Relaxed structures: Ge2STe

The amount of Sb in Ge2STe was varied, by putting it in place of one Te atom in cells of 32 and 16 atoms. In each cell the atoms and the lattice relaxed.

Sb substituting for Te in Ge2STe (Pm), 12.5% Sb, relaxed in PBE (GPAW):
32
Lattice="-0.5834 7.9742 5.8784 -0.5834 -7.9742 5.8784 8.1157 0 6.0576" pbc="T T T"
Sb 3.878 0 3.119
Ge -0.377 -3.996 6.016
Ge -0.379 0 6.012
Ge 4.008 0 6.015
Ge -0.377 3.996 6.016
S 1.2 -5.98 6.201
S 1.184 -1.99 6.202
S 1.184 1.99 6.202
S 1.2 5.98 6.201
S 5.559 -1.994 6.254
S 5.559 1.994 6.254
Ge 1.259 -1.989 8.65
Ge 1.259 1.989 8.65
Ge 1.325 -6.015 8.659
Ge 5.638 -1.998 8.714
Ge 5.638 1.998 8.714
Ge 1.325 6.015 8.659
Te 3.279 -3.982 8.969
Te 3.273 0 9.001
Te 3.279 3.982 8.969
Te 7.616 -3.992 9.063
Te 7.631 0 9.084
Te 7.616 3.992 9.063
Ge -0.939 0 11.894
Ge 3.409 -3.986 11.956
Ge 3.417 0 12.004
Ge 3.409 3.986 11.956
S 4.969 -1.992 12.143
S 4.969 1.992 12.143
Ge 5.007 -1.978 14.6
Ge 5.007 1.978 14.6
Te 7.039 0 14.967

Sb substituting for Te in Ge2STe (Pm), 25% Sb, relaxed in PBE (GPAW):
16
Lattice="0 -7.9466 0 -3.7063 -3.9733 -5.9346 8.6109 0 0.1475" pbc="T T T"
Ge -3.49 -7.947 -5.879
Ge 0.793 -7.947 -5.763
Ge -3.495 -3.973 -5.833
Ge 0.794 -3.973 -5.724
S -1.924 -9.943 -5.641
S 2.365 -9.926 -5.559
S -1.924 -5.951 -5.641
S 2.365 -5.968 -5.559
Ge -1.844 -9.978 -3.19
Ge -1.844 -5.916 -3.19
Ge 2.391 -9.94 -3.11
Ge 2.391 -5.953 -3.11
Te 0.105 -7.947 -2.84
Sb 0.126 -3.973 -2.818
Te 4.423 -3.973 -2.767
Te 4.409 -7.947 -2.747
